Relaxed structures: Nb2Ru

The outermost plane of Nb on both faces of a (001) film of Nb2Ru was replaced by Al, V or Ta. The film has 6 atoms in its cell. They relaxed, at the in-plane lattice that an earlier step gave it.

A (001) film of Nb2Ru, about 10 Å thick, relaxed in PBEsol (our DFT code):
6
Lattice="3.1855 0 0 0 3.1855 0 0 0 20.9192" pbc="T T F"
Nb 0 0 6.62
Ru 1.593 1.593 8.013
Nb 0 0 9.578
Nb 1.593 1.593 11.342
Ru 0 0 12.906
Nb 1.593 1.593 14.299

A (001) film of Nb2Ru, about 10 Å thick, relaxed in MS0 (VASP):
6
Lattice="3.1855 0 0 0 3.1855 0 0 0 20.9192" pbc="T T F"
Nb 0 0 6.578
Ru 1.593 1.593 7.992
Nb 0 0 9.578
Nb 1.593 1.593 11.342
Ru 0 0 12.928
Nb 1.593 1.593 14.341

A (001) film of Nb2Ru, about 10 Å thick, relaxed in r2SCAN (VASP):
6
Lattice="3.1855 0 0 0 3.1855 0 0 0 20.9192" pbc="T T F"
Nb 0 0 6.55
Ru 1.593 1.593 7.969
Nb 0 0 9.562
Nb 1.593 1.593 11.357
Ru 0 0 12.95
Nb 1.593 1.593 14.369

A (001) film of Nb2Ru, about 10 Å thick, with Al for the outermost Nb, relaxed in PBEsol (our DFT code):
6
Lattice="3.1855 0 0 0 3.1855 0 0 0 20.6743" pbc="T T F"
Al 0 0 6.617
Ru 1.593 1.593 7.895
Nb 0 0 9.467
Nb 1.593 1.593 11.207
Ru 0 0 12.779
Al 1.593 1.593 14.058

A (001) film of Nb2Ru, about 10 Å thick, with Al for the outermost Nb, relaxed in MS0 (VASP):
6
Lattice="3.1855 0 0 0 3.1855 0 0 0 20.6743" pbc="T T F"
Al 0 0 6.584
Ru 1.593 1.593 7.863
Nb 0 0 9.452
Nb 1.593 1.593 11.223
Ru 0 0 12.811
Al 1.593 1.593 14.091

A (001) film of Nb2Ru, about 10 Å thick, with Al for the outermost Nb, relaxed in r2SCAN (VASP):
6
Lattice="3.1855 0 0 0 3.1855 0 0 0 20.6743" pbc="T T F"
Al 0 0 6.577
Ru 1.593 1.593 7.838
Nb 0 0 9.447
Nb 1.593 1.593 11.227
Ru 0 0 12.836
Al 1.593 1.593 14.097

A (001) film of Nb2Ru, about 10 Å thick, with V for the outermost Nb, spin-polarized, relaxed in PBEsol (our DFT code):
6
Lattice="3.1855 0 0 0 3.1855 0 0 0 20.6743" pbc="T T F"
V 0 0 6.674
Ru 1.593 1.593 7.882
Nb 0 0 9.472
Nb 1.593 1.593 11.203
Ru 0 0 12.792
V 1.593 1.593 14

A (001) film of Nb2Ru, about 10 Å thick, with V for the outermost Nb, spin-polarized, relaxed in MS0 (VASP):
6
Lattice="3.1855 0 0 0 3.1855 0 0 0 20.6743" pbc="T T F"
V 0 0 6.584
Ru 1.593 1.593 7.889
Nb 0 0 9.453
Nb 1.593 1.593 11.222
Ru 0 0 12.786
V 1.593 1.593 14.09

A (001) film of Nb2Ru, about 10 Å thick, with V for the outermost Nb, spin-polarized, relaxed in r2SCAN (VASP):
6
Lattice="3.1855 0 0 0 3.1855 0 0 0 20.6743" pbc="T T F"
V 0 0 6.559
Ru 1.593 1.593 7.864
Nb 0 0 9.455
Nb 1.593 1.593 11.22
Ru 0 0 12.81
V 1.593 1.593 14.115

A (001) film of Nb2Ru, about 10 Å thick, with Ta for the outermost Nb, relaxed in PBEsol (our DFT code):
6
Lattice="3.1855 0 0 0 3.1855 0 0 0 20.6743" pbc="T T F"
Ta 0 0 6.517
Ru 1.593 1.593 7.869
Nb 0 0 9.451
Nb 1.593 1.593 11.223
Ru 0 0 12.805
Ta 1.593 1.593 14.157

A (001) film of Nb2Ru, about 10 Å thick, with Ta for the outermost Nb, relaxed in MS0 (VASP):
6
Lattice="3.1855 0 0 0 3.1855 0 0 0 20.6743" pbc="T T F"
Ta 0 0 6.498
Ru 1.593 1.593 7.852
Nb 0 0 9.448
Nb 1.593 1.593 11.227
Ru 0 0 12.822
Ta 1.593 1.593 14.176

A (001) film of Nb2Ru, about 10 Å thick, with Ta for the outermost Nb, relaxed in r2SCAN (VASP):
6
Lattice="3.1855 0 0 0 3.1855 0 0 0 20.6743" pbc="T T F"
Ta 0 0 6.455
Ru 1.593 1.593 7.822
Nb 0 0 9.435
Nb 1.593 1.593 11.239
Ru 0 0 12.853
Ta 1.593 1.593 14.22
